Relaxed structures: CaScAu4

The outermost plane of Au on both faces of a (110) film of CaScAu4 was replaced by Cu, Pd or Ag. The film has 24 atoms in its cell. They relaxed, at the in-plane lattice that an earlier step gave it.

A (110) film of CaScAu4, about 10 Å thick, relaxed in PBEsol:
24
Lattice="8.9215 0 0 0 5.0646 0 0 0 20.5965" pbc="T T F"
Ca 0 2.532 6.16
Au 1.603 0 6.524
Au 7.319 0 6.524
Au 3.06 2.532 6.64
Au 5.862 2.532 6.64
Sc 4.461 0 6.662
Ca 0 0 9.007
Au 1.463 2.532 8.964
Au 7.458 2.532 8.964
Au 3.039 0 9.113
Au 5.883 0 9.113
Sc 4.461 2.532 9.066
Sc 4.461 0 11.53
Au 3.039 2.532 11.484
Au 5.883 2.532 11.484
Au 1.463 0 11.632
Au 7.458 0 11.632
Ca 0 2.532 11.59
Sc 4.461 2.532 13.934
Au 3.06 0 13.956
Au 5.862 0 13.956
Au 1.603 2.532 14.073
Au 7.319 2.532 14.073
Ca 0 0 14.437

A (110) film of CaScAu4, about 10 Å thick, relaxed in r2SCAN:
24
Lattice="8.9215 0 0 0 5.0646 0 0 0 20.5965" pbc="T T F"
Ca 0 2.532 6.069
Au 1.589 0 6.389
Au 7.333 0 6.389
Sc 4.461 0 6.619
Au 3.052 2.532 6.59
Au 5.87 2.532 6.59
Ca 0 0 8.949
Au 1.457 2.532 8.962
Au 7.465 2.532 8.962
Au 3.038 0 9.088
Au 5.883 0 9.088
Sc 4.461 2.532 9.053
Sc 4.461 0 11.543
Au 3.038 2.532 11.509
Au 5.883 2.532 11.509
Au 1.457 0 11.634
Au 7.465 0 11.634
Ca 0 2.532 11.648
Au 3.052 0 14.007
Au 5.87 0 14.007
Sc 4.461 2.532 13.978
Au 1.589 2.532 14.208
Au 7.333 2.532 14.208
Ca 0 0 14.527

A (110) film of CaScAu4, about 10 Å thick, with Cu for the outermost Au, relaxed in PBEsol:
24
Lattice="8.9215 0 0 0 5.0646 0 0 0 21.2793" pbc="T T F"
Ca 0 2.532 6.47
Cu 3.197 2.532 7.044
Cu 5.724 2.532 7.044
Sc 4.461 0 7.099
Cu 1.81 0 7.207
Cu 7.111 0 7.207
Au 1.499 2.532 8.982
Au 7.422 2.532 8.982
Sc 4.461 2.532 9.384
Ca 0 0 9.517
Au 3.017 0 9.519
Au 5.904 0 9.519
Ca 0 2.532 11.763
Au 3.017 2.532 11.76
Au 5.904 2.532 11.76
Sc 4.461 0 11.895
Au 1.499 0 12.297
Au 7.422 0 12.297
Cu 1.81 2.532 14.072
Cu 7.111 2.532 14.072
Cu 3.197 0 14.235
Cu 5.724 0 14.235
Sc 4.461 2.532 14.18
Ca 0 0 14.81

A (110) film of CaScAu4, about 10 Å thick, with Cu for the outermost Au, relaxed in r2SCAN:
24
Lattice="8.9215 0 0 0 5.0646 0 0 0 21.2793" pbc="T T F"
Ca 0 2.532 6.362
Sc 4.461 0 7.028
Cu 3.201 2.532 6.999
Cu 5.72 2.532 6.999
Cu 1.799 0 7.143
Cu 7.122 0 7.143
Au 1.481 2.532 8.914
Au 7.441 2.532 8.914
Sc 4.461 2.532 9.383
Ca 0 0 9.511
Au 3.021 0 9.466
Au 5.901 0 9.466
Ca 0 2.532 11.769
Au 3.021 2.532 11.814
Au 5.901 2.532 11.814
Sc 4.461 0 11.897
Au 1.481 0 12.366
Au 7.441 0 12.366
Cu 1.799 2.532 14.136
Cu 7.122 2.532 14.136
Cu 3.201 0 14.28
Cu 5.72 0 14.28
Sc 4.461 2.532 14.251
Ca 0 0 14.917

A (110) film of CaScAu4, about 10 Å thick, with Pd for the outermost Au, relaxed in PBEsol:
24
Lattice="8.9215 0 0 0 5.0646 0 0 0 21.2793" pbc="T T F"
Ca 0 2.532 6.503
Pd 3.121 2.532 6.912
Pd 5.8 2.532 6.912
Sc 4.461 0 7.031
Pd 1.803 0 7.223
Pd 7.119 0 7.223
Au 1.497 2.532 9.075
Au 7.425 2.532 9.075
Sc 4.461 2.532 9.195
Ca 0 0 9.469
Au 3.039 0 9.666
Au 5.882 0 9.666
Au 3.039 2.532 11.614
Au 5.882 2.532 11.614
Ca 0 2.532 11.81
Sc 4.461 0 12.085
Au 1.497 0 12.204
Au 7.425 0 12.204
Pd 1.803 2.532 14.056
Pd 7.119 2.532 14.056
Sc 4.461 2.532 14.249
Pd 3.121 0 14.368
Pd 5.8 0 14.368
Ca 0 0 14.776

A (110) film of CaScAu4, about 10 Å thick, with Pd for the outermost Au, relaxed in r2SCAN:
24
Lattice="8.9215 0 0 0 5.0646 0 0 0 21.2793" pbc="T T F"
Ca 0 2.532 6.433
Pd 3.122 2.532 6.873
Pd 5.8 2.532 6.873
Sc 4.461 0 6.976
Pd 1.769 0 7.152
Pd 7.152 0 7.152
Au 1.486 2.532 9.054
Au 7.435 2.532 9.054
Sc 4.461 2.532 9.194
Ca 0 0 9.455
Au 3.038 0 9.62
Au 5.883 0 9.62
Au 3.038 2.532 11.66
Au 5.883 2.532 11.66
Ca 0 2.532 11.825
Sc 4.461 0 12.085
Au 1.486 0 12.226
Au 7.435 0 12.226
Pd 1.769 2.532 14.127
Pd 7.152 2.532 14.127
Sc 4.461 2.532 14.303
Pd 3.122 0 14.407
Pd 5.8 0 14.407
Ca 0 0 14.846

A (110) film of CaScAu4, about 10 Å thick, with Ag for the outermost Au, relaxed in PBEsol:
24
Lattice="8.9215 0 0 0 5.0646 0 0 0 21.2793" pbc="T T F"
Ca 0 2.532 6.39
Ag 3.076 2.532 6.827
Ag 5.845 2.532 6.827
Ag 1.602 0 6.994
Ag 7.319 0 6.994
Sc 4.461 0 7.085
Au 1.48 2.532 9.086
Au 7.442 2.532 9.086
Sc 4.461 2.532 9.392
Ca 0 0 9.521
Au 3.022 0 9.497
Au 5.9 0 9.497
Ca 0 2.532 11.758
Au 3.022 2.532 11.782
Au 5.9 2.532 11.782
Sc 4.461 0 11.887
Au 1.48 0 12.193
Au 7.442 0 12.193
Sc 4.461 2.532 14.194
Ag 1.602 2.532 14.285
Ag 7.319 2.532 14.285
Ag 3.076 0 14.453
Ag 5.845 0 14.453
Ca 0 0 14.889

A (110) film of CaScAu4, about 10 Å thick, with Ag for the outermost Au, relaxed in r2SCAN:
24
Lattice="8.9215 0 0 0 5.0646 0 0 0 21.2793" pbc="T T F"
Ca 0 2.532 6.269
Ag 3.073 2.532 6.746
Ag 5.848 2.532 6.746
Ag 1.587 0 6.915
Ag 7.334 0 6.915
Sc 4.461 0 7.043
Au 1.472 2.532 9.028
Au 7.45 2.532 9.028
Sc 4.461 2.532 9.386
Ca 0 0 9.516
Au 3.02 0 9.463
Au 5.902 0 9.463
Ca 0 2.532 11.763
Au 3.02 2.532 11.816
Au 5.902 2.532 11.816
Sc 4.461 0 11.893
Au 1.472 0 12.251
Au 7.45 0 12.251
Sc 4.461 2.532 14.236
Ag 1.587 2.532 14.364
Ag 7.334 2.532 14.364
Ag 3.073 0 14.533
Ag 5.848 0 14.533
Ca 0 0 15.01
